Relaxed structures: GaSiTe4

In GaSiTe4, one Ga atom in 8 was replaced by Al, Zn or Ge. All runs used one cell of 48 atoms, in which the atoms and the lattice relaxed.

GaSiTe4 (I-4), relaxed in r2SCAN:
{"group": "I-4", "cell": {"a": 6.04, "c": 10.717}, "sites": [["Ga", "2a", 0, 0, 0], ["Si", "2c", 0, 0.5, 0.25], ["Te", "8g", 0.2343, 0.7648, 0.6252]]}

GaSiTe4 (I-4), relaxed in PBEsol:
{"group": "I-4", "cell": {"a": 5.757, "c": 10.807}, "sites": [["Ga", "2a", 0, 0, 0], ["Si", "2c", 0, 0.5, 0.25], ["Te", "8g", 0.2118, 0.7656, 0.6243]]}

GaSiTe4 (I-4), relaxed in HSE06:
{"group": "I-4", "cell": {"a": 6.012, "c": 10.643}, "sites": [["Ga", "2a", 0, 0, 0], ["Si", "2c", 0, 0.5, 0.25], ["Te", "8g", 0.2322, 0.7665, 0.625]]}

Al substituting for Ga in GaSiTe4 (I-4), 1 in 8, relaxed in r2SCAN:
{"group": "I-4", "cell": {"a": 12.092, "c": 21.425}, "sites": [["Al", "2a", 0, 0, 0], ["Ga", "2b", 0, 0, 0.5], ["Ga", "4f", 0, 0.5, 0.5018], ["Ga", "8g", 0.2487, 0.2506, 0.2499], ["Si", "8g", 0.0001, 0.751, 0.626], ["Si", "8g", 0.0001, 0.2514, 0.124], ["Te", "8g", 0.1158, 0.1174, 0.3119], ["Te", "8g", 0.1163, 0.6173, 0.3131], ["Te", "8g", 0.1173, 0.3817, 0.6883], ["Te", "8g", 0.1175, 0.8808, 0.1866], ["Te", "8g", 0.1306, 0.3672, 0.438], ["Te", "8g", 0.1323, 0.1326, 0.5627], ["Te", "8g", 0.1325, 0.133, 0.0619], ["Te", "8g", 0.1327, 0.6332, 0.5638]]}

Al substituting for Ga in GaSiTe4 (I-4), 1 in 8, relaxed in PBEsol:
{"group": "I-4", "cell": {"a": 11.547, "c": 21.537}, "sites": [["Al", "2a", 0, 0, 0], ["Ga", "2b", 0, 0, 0.5], ["Ga", "4f", 0, 0.5, 0.5024], ["Ga", "8g", 0.2487, 0.2504, 0.2498], ["Si", "8g", 0.0002, 0.7516, 0.6259], ["Si", "8g", 0.0005, 0.748, 0.1238], ["Te", "8g", 0.1043, 0.1173, 0.3114], ["Te", "8g", 0.1053, 0.6173, 0.3128], ["Te", "8g", 0.1073, 0.6161, 0.8113], ["Te", "8g", 0.1087, 0.1175, 0.8131], ["Te", "8g", 0.1295, 0.3557, 0.4384], ["Te", "8g", 0.1335, 0.8569, 0.9383], ["Te", "8g", 0.1337, 0.8565, 0.4383], ["Te", "8g", 0.1348, 0.3558, 0.9368]]}

Al substituting for Ga in GaSiTe4 (I-4), 1 in 8, relaxed in HSE06:
{"group": "I-4", "cell": {"a": 12.028, "c": 21.279}, "sites": [["Al", "2a", 0, 0, 0], ["Ga", "2b", 0, 0, 0.5], ["Ga", "4f", 0, 0.5, 0.5032], ["Ga", "8g", 0.2473, 0.2509, 0.2499], ["Si", "8g", 0.0001, 0.7516, 0.6268], ["Si", "8g", 0.0001, 0.7479, 0.1231], ["Te", "8g", 0.1132, 0.1162, 0.3113], ["Te", "8g", 0.1147, 0.6161, 0.3135], ["Te", "8g", 0.1167, 0.3823, 0.6889], ["Te", "8g", 0.1171, 0.8807, 0.1862], ["Te", "8g", 0.1302, 0.3657, 0.4389], ["Te", "8g", 0.1334, 0.1343, 0.5623], ["Te", "8g", 0.1334, 0.1336, 0.0616], ["Te", "8g", 0.134, 0.6345, 0.5647]]}

Zn substituting for Ga in GaSiTe4 (I-4), 1 in 8, relaxed in r2SCAN:
{"group": "I-4", "cell": {"a": 12.012, "c": 21.486}, "sites": [["Ga", "2b", 0, 0, 0.5], ["Ga", "4f", 0, 0.5, 0.0056], ["Ga", "8g", 0.2454, 0.2502, 0.7504], ["Si", "8g", 0, 0.2531, 0.6219], ["Si", "8g", 0.0027, 0.2463, 0.1273], ["Te", "8g", 0.1111, 0.1154, 0.8111], ["Te", "8g", 0.1143, 0.6184, 0.8148], ["Te", "8g", 0.1176, 0.6179, 0.3103], ["Te", "8g", 0.1187, 0.8784, 0.6852], ["Te", "8g", 0.1281, 0.3661, 0.9403], ["Te", "8g", 0.1318, 0.8658, 0.4376], ["Te", "8g", 0.1328, 0.6376, 0.065], ["Te", "8g", 0.1337, 0.8652, 0.938], ["Zn", "2a", 0, 0, 0]]}

Zn substituting for Ga in GaSiTe4 (I-4), 1 in 8, relaxed in PBEsol:
{"group": "I-4", "cell": {"a": 11.504, "c": 21.494}, "sites": [["Ga", "2b", 0, 0, 0.5], ["Ga", "4f", 0, 0.5, 0.0027], ["Ga", "8g", 0.2481, 0.2497, 0.7509], ["Si", "8g", 0.0012, 0.2515, 0.6235], ["Si", "8g", 0.004, 0.2466, 0.1254], ["Te", "8g", 0.1026, 0.1159, 0.8121], ["Te", "8g", 0.1046, 0.6183, 0.8127], ["Te", "8g", 0.1064, 0.6168, 0.3108], ["Te", "8g", 0.1078, 0.1171, 0.3135], ["Te", "8g", 0.1308, 0.3559, 0.9391], ["Te", "8g", 0.1308, 0.8532, 0.9387], ["Te", "8g", 0.1323, 0.8539, 0.4382], ["Te", "8g", 0.137, 0.3575, 0.4369], ["Zn", "2a", 0, 0, 0]]}

Zn substituting for Ga in GaSiTe4 (I-4), 1 in 8, relaxed in HSE06 (doubtful: the cells may differ in a second way, such as a distortion that only some of them made, so their differences needn't come from the stated change):
{"group": "I-4", "cell": {"a": 11.964, "c": 21.34}, "sites": [["Ga", "2b", 0, 0, 0.5], ["Ga", "4f", 0, 0.5, 0.014], ["Ga", "8g", 0.2392, 0.2521, 0.7501], ["Si", "8g", 0.0005, 0.7422, 0.6177], ["Si", "8g", 0.0018, 0.2432, 0.132], ["Te", "8g", 0.1035, 0.1141, 0.8084], ["Te", "8g", 0.1101, 0.6185, 0.8186], ["Te", "8g", 0.1185, 0.3804, 0.1924], ["Te", "8g", 0.1189, 0.8718, 0.6826], ["Te", "8g", 0.1222, 0.3641, 0.9448], ["Te", "8g", 0.1325, 0.8655, 0.4382], ["Te", "8g", 0.134, 0.1416, 0.0605], ["Te", "8g", 0.1351, 0.6425, 0.0695], ["Zn", "2a", 0, 0, 0]]}

Ge substituting for Ga in GaSiTe4 (I-4), 1 in 8, relaxed in r2SCAN:
{"group": "I-4", "cell": {"a": 12.141, "c": 21.398}, "sites": [["Ga", "2b", 0, 0, 0.5], ["Ga", "4f", 0, 0.5, 0.5032], ["Ga", "8g", 0.2463, 0.2483, 0.2495], ["Ge", "2a", 0, 0, 0], ["Si", "8g", 0.0014, 0.2484, 0.6269], ["Si", "8g", 0.0047, 0.7475, 0.1241], ["Te", "8g", 0.1146, 0.8851, 0.689], ["Te", "8g", 0.1171, 0.3811, 0.1856], ["Te", "8g", 0.1182, 0.6191, 0.8125], ["Te", "8g", 0.1214, 0.1219, 0.8135], ["Te", "8g", 0.1285, 0.3665, 0.4389], ["Te", "8g", 0.1287, 0.1329, 0.0626], ["Te", "8g", 0.1309, 0.6361, 0.5639], ["Te", "8g", 0.1319, 0.8677, 0.437]]}

Ge substituting for Ga in GaSiTe4 (I-4), 1 in 8, relaxed in PBEsol:
{"group": "I-4", "cell": {"a": 11.518, "c": 21.696}, "sites": [["Ga", "2b", 0, 0, 0.5], ["Ga", "4f", 0, 0.5, 0.5007], ["Ga", "8g", 0.2491, 0.2491, 0.2495], ["Ge", "2a", 0, 0, 0], ["Si", "8g", 0.0002, 0.2504, 0.6258], ["Si", "8g", 0.0036, 0.7481, 0.1253], ["Te", "8g", 0.1055, 0.6193, 0.8131], ["Te", "8g", 0.106, 0.1161, 0.3115], ["Te", "8g", 0.1063, 0.6176, 0.313], ["Te", "8g", 0.1074, 0.1177, 0.8114], ["Te", "8g", 0.1306, 0.3545, 0.4382], ["Te", "8g", 0.1332, 0.8566, 0.4374], ["Te", "8g", 0.1334, 0.3568, 0.9373], ["Te", "8g", 0.1346, 0.8581, 0.9378]]}

Ge substituting for Ga in GaSiTe4 (I-4), 1 in 8, relaxed in HSE06 (doubtful: the cells may differ in a second way, such as a distortion that only some of them made, so their differences needn't come from the stated change):
{"group": "I-4", "cell": {"a": 12.078, "c": 21.321}, "sites": [["Ga", "2b", 0, 0, 0.5], ["Ga", "4f", 0, 0.5, 0.5102], ["Ga", "8g", 0.2399, 0.2483, 0.2488], ["Ge", "2a", 0, 0, 0], ["Si", "8g", 0.0028, 0.2437, 0.6308], ["Si", "8g", 0.0072, 0.744, 0.1209], ["Te", "8g", 0.1073, 0.111, 0.3076], ["Te", "8g", 0.1139, 0.3837, 0.184], ["Te", "8g", 0.1195, 0.3802, 0.6891], ["Te", "8g", 0.1246, 0.3647, 0.4434], ["Te", "8g", 0.1266, 0.128, 0.8172], ["Te", "8g", 0.1276, 0.1345, 0.0619], ["Te", "8g", 0.1315, 0.6431, 0.5672], ["Te", "8g", 0.1327, 0.8667, 0.4369]]}
